Relaxed structures: Hf2TiS3Se3

Biaxial strain was applied to a sheet of Hf2TiS3Se3 in its plane. Positive strain is tensile. Only the atoms relaxed in the strained cells.

A sheet of Hf2TiS3Se3, +1% biaxial strain in its plane, relaxed in PBE (VASP):
9
Lattice="6.3622 0 0 -3.1811 5.5098 0 0 0 16.0136" pbc="T T F"
S 2.156 0.061 6.526
S 5.231 1.837 6.526
S 2.156 3.612 6.526
Hf 0 0 7.857
Ti 3.181 1.837 7.921
Hf 0 3.673 7.857
Se 4.215 0.045 9.486
Se 1.113 1.837 9.486
Se 4.215 3.628 9.486

A sheet of Hf2TiS3Se3, +2% biaxial strain in its plane, relaxed in PBE (VASP):
9
Lattice="6.4252 0 0 -3.2126 5.5644 0 0 0 16.0136" pbc="T T F"
S 2.176 0.059 6.542
S 5.286 1.855 6.542
S 2.176 3.65 6.542
Hf 0 0 7.857
Ti 3.213 1.855 7.917
Hf 0 3.71 7.857
Se 4.256 0.047 9.471
Se 1.125 1.855 9.471
Se 4.256 3.663 9.471

A sheet of Hf2TiS3Se3, +3% biaxial strain in its plane, relaxed in PBE (VASP):
9
Lattice="6.4882 0 0 -3.2441 5.6189 0 0 0 16.0136" pbc="T T F"
S 2.195 0.057 6.559
S 5.341 1.873 6.559
S 2.195 3.689 6.559
Hf 0 0 7.86
Ti 3.244 1.873 7.907
Hf 0 3.746 7.86
Se 4.297 0.049 9.455
Se 1.138 1.873 9.455
Se 4.297 3.697 9.455
